Relaxed structures: Hf2Cr3Si

The amount of Y in Hf2Cr3Si was varied, by putting it in place of one Hf atom in cells of 36 and 12 atoms. In each cell the atoms and the lattice relaxed.

Hf2Cr3Si (P63/mmc), relaxed in LDA (GPAW):
{"group": "P6_3/mmc", "cell": {"a": 4.864, "c": 8.161}, "sites": [["Cr", "6h", 0.1726, 0.3452, 0.75], ["Hf", "4f", "1/3", "2/3", 0.0649], ["Si", "2a", 0, 0, 0]]}

Hf2Cr3Si (P63/mmc), relaxed in r2SCAN+SOC (our DFT code):
{"group": "P6_3/mmc", "cell": {"a": 4.953, "c": 8.236}, "sites": [["Cr", "6h", 0.1729, 0.3457, 0.75], ["Hf", "4f", "1/3", "2/3", 0.0639], ["Si", "2a", 0, 0, 0]]}

Hf2Cr3Si (P63/mmc), relaxed in HSE06 (our DFT code):
{"group": "P6_3/mmc", "cell": {"a": 4.96, "c": 8.203}, "sites": [["Cr", "6h", 0.1746, 0.3491, 0.75], ["Hf", "4f", "1/3", "2/3", 0.0624], ["Si", "2a", 0, 0, 0]]}

Hf2Cr3Si (P63/mmc), relaxed in rev-vdW-DF2 (CP2K):
{"group": "P6_3/mmc", "cell": {"a": 4.948, "c": 8.256}, "sites": [["Cr", "6h", 0.1732, 0.3464, 0.75], ["Hf", "4f", "1/3", "2/3", 0.0642], ["Si", "2a", 0, 0, 0]]}

Y substituting for Hf in Hf2Cr3Si (P63/mmc), 8.33% Y, relaxed in r2SCAN (our DFT code):
{"group": "P31m", "cell": {"a": 8.604, "c": 8.283}, "sites": [["Cr", "3c", 0, 0.4929, 0.2491], ["Cr", "3c", 0, 0.8386, 0.7541], ["Cr", "6d", 0.1632, 0.3387, 0.2481], ["Cr", "6d", 0.1731, 0.6663, 0.7502], ["Hf", "1a", 0, 0, 0.0638], ["Hf", "2b", "1/3", "2/3", 0.0623], ["Hf", "2b", "1/3", "2/3", 0.436], ["Hf", "3c", 0, 0.3332, 0.9358], ["Hf", "3c", 0, 0.3352, 0.565], ["Si", "3c", 0, 0.6612, 0.5004], ["Si", "3c", 0, 0.6662, 0.9999], ["Y", "1a", 0, 0, 0.4371]]}

Y substituting for Hf in Hf2Cr3Si (P63/mmc), 8.33% Y, relaxed in PBEsol (our DFT code):
{"group": "P31m", "cell": {"a": 8.532, "c": 8.244}, "sites": [["Cr", "3c", 0, 0.1614, 0.2462], ["Cr", "3c", 0, 0.507, 0.7509], ["Cr", "6d", 0.1635, 0.8252, 0.7518], ["Cr", "6d", 0.1727, 0.5062, 0.2499], ["Hf", "1a", 0, 0, 0.9357], ["Hf", "2b", "1/3", "2/3", 0.5646], ["Hf", "2b", "1/3", "2/3", 0.9369], ["Hf", "3c", 0, 0.6648, 0.4343], ["Hf", "3c", 0, 0.6667, 0.0647], ["Si", "3c", 0, 0.3339, 0.0001], ["Si", "3c", 0, 0.3384, 0.4997], ["Y", "1a", 0, 0, 0.5635]]}

Y substituting for Hf in Hf2Cr3Si (P63/mmc), 8.33% Y, relaxed in r2SCAN+SOC (our DFT code):
{"group": "P31m", "cell": {"a": 8.599, "c": 8.279}, "sites": [["Cr", "3c", 0, 0.1615, 0.7542], ["Cr", "3c", 0, 0.5071, 0.2491], ["Cr", "6d", 0.1634, 0.8246, 0.2481], ["Cr", "6d", 0.173, 0.5067, 0.7502], ["Hf", "1a", 0, 0, 0.0639], ["Hf", "2b", "1/3", "2/3", 0.0623], ["Hf", "2b", "1/3", "2/3", 0.4359], ["Hf", "3c", 0, 0.6648, 0.5652], ["Hf", "3c", 0, 0.6669, 0.9357], ["Si", "3c", 0, 0.3339, 0.9999], ["Si", "3c", 0, 0.3389, 0.5004], ["Y", "1a", 0, 0, 0.4371]]}

Y substituting for Hf in Hf2Cr3Si (P63/mmc), 8.33% Y, relaxed in HSE06 (our DFT code):
{"group": "P31m", "cell": {"a": 8.623, "c": 8.23}, "sites": [["Cr", "3c", 0, 0.1598, 0.7544], ["Cr", "3c", 0, 0.5073, 0.249], ["Cr", "6d", 0.1597, 0.8208, 0.2484], ["Cr", "6d", 0.1757, 0.5096, 0.7501], ["Hf", "1a", 0, 0, 0.0625], ["Hf", "2b", "1/3", "2/3", 0.06], ["Hf", "2b", "1/3", "2/3", 0.4379], ["Hf", "3c", 0, 0.6655, 0.5625], ["Hf", "3c", 0, 0.6675, 0.9374], ["Si", "3c", 0, 0.3331, 0.9998], ["Si", "3c", 0, 0.3384, 0.5009], ["Y", "1a", 0, 0, 0.4387]]}

Y substituting for Hf in Hf2Cr3Si (P63/mmc), 25% Y, relaxed in r2SCAN (our DFT code):
12
Lattice="4.9919 0 0 -2.496 4.3231 0 0 0 8.3744" pbc="T T T"
Si 0 0 0.003
Hf 0 2.882 0.546
Cr 1.291 0.746 2.056
Cr 3.701 0.746 2.056
Cr 2.496 2.832 2.056
Hf 0 2.882 3.608
Si 0 0 4.171
Y 2.496 1.441 4.72
Cr 0 1.499 6.325
Cr -1.198 3.574 6.325
Cr 1.198 3.574 6.325
Hf 2.496 1.441 7.867

Y substituting for Hf in Hf2Cr3Si (P63/mmc), 25% Y, relaxed in PBEsol (our DFT code):
12
Lattice="4.9455 0 0 -2.4728 4.2829 0 0 0 8.3331" pbc="T T T"
Si 0 0 0.003
Hf 0 2.855 0.545
Cr 1.276 0.737 2.049
Cr 3.67 0.737 2.049
Cr 2.473 2.81 2.049
Hf 0 2.855 3.587
Si 0 0 4.154
Y 2.473 1.428 4.701
Cr 0 1.479 6.292
Cr -1.192 3.544 6.292
Cr 1.192 3.544 6.292
Hf 2.473 1.428 7.819

Y substituting for Hf in Hf2Cr3Si (P63/mmc), 25% Y, relaxed in LDA (GPAW):
12
Lattice="4.8944 0 0 -2.4472 4.2387 0 0 0 8.2755" pbc="T T T"
Si 0 0 0.003
Hf 0 2.826 0.544
Cr 1.264 0.73 2.036
Cr 3.63 0.73 2.036
Cr 2.447 2.779 2.036
Hf 0 2.826 3.56
Si 0 0 4.127
Y 2.447 1.413 4.672
Cr 0 1.464 6.247
Cr -1.179 3.507 6.247
Cr 1.179 3.507 6.247
Hf 2.447 1.413 7.76

Y substituting for Hf in Hf2Cr3Si (P63/mmc), 25% Y, relaxed in r2SCAN+SOC (our DFT code):
12
Lattice="4.9888 0 0 -2.4944 4.3204 0 0 0 8.372" pbc="T T T"
Si 0 0 0.004
Hf 0 2.88 0.546
Cr 1.29 0.745 2.056
Cr 3.699 0.745 2.056
Cr 2.494 2.831 2.056
Hf 0 2.88 3.606
Si 0 0 4.17
Y 2.494 1.44 4.719
Cr 0 1.497 6.323
Cr -1.198 3.572 6.323
Cr 1.198 3.572 6.323
Hf 2.494 1.44 7.864

Y substituting for Hf in Hf2Cr3Si (P63/mmc), 25% Y, relaxed in HSE06 (our DFT code):
12
Lattice="5.0295 0 0 -2.5147 4.3557 0 0 0 8.291" pbc="T T T"
Si 0 0 0.008
Hf 0 2.904 0.52
Cr 1.343 0.775 2.031
Cr 3.686 0.775 2.031
Cr 2.515 2.805 2.031
Hf 0 2.904 3.632
Si 0 0 4.105
Y 2.515 1.452 4.648
Cr 0 1.57 6.261
Cr -1.155 3.57 6.261
Cr 1.155 3.57 6.261
Hf 2.515 1.452 7.812

Y substituting for Hf in Hf2Cr3Si (P63/mmc), 25% Y, relaxed in rev-vdW-DF2 (CP2K):
12
Lattice="4.9813 0 0 -2.4907 4.314 0 0 0 8.3885" pbc="T T T"
Si 0 0 0.003
Hf 0 2.876 0.551
Cr 1.291 0.745 2.062
Cr 3.691 0.745 2.062
Cr 2.491 2.824 2.062
Hf 0 2.876 3.607
Si 0 0 4.18
Y 2.491 1.438 4.733
Cr 0 1.497 6.335
Cr -1.194 3.565 6.335
Cr 1.194 3.565 6.335
Hf 2.491 1.438 7.872
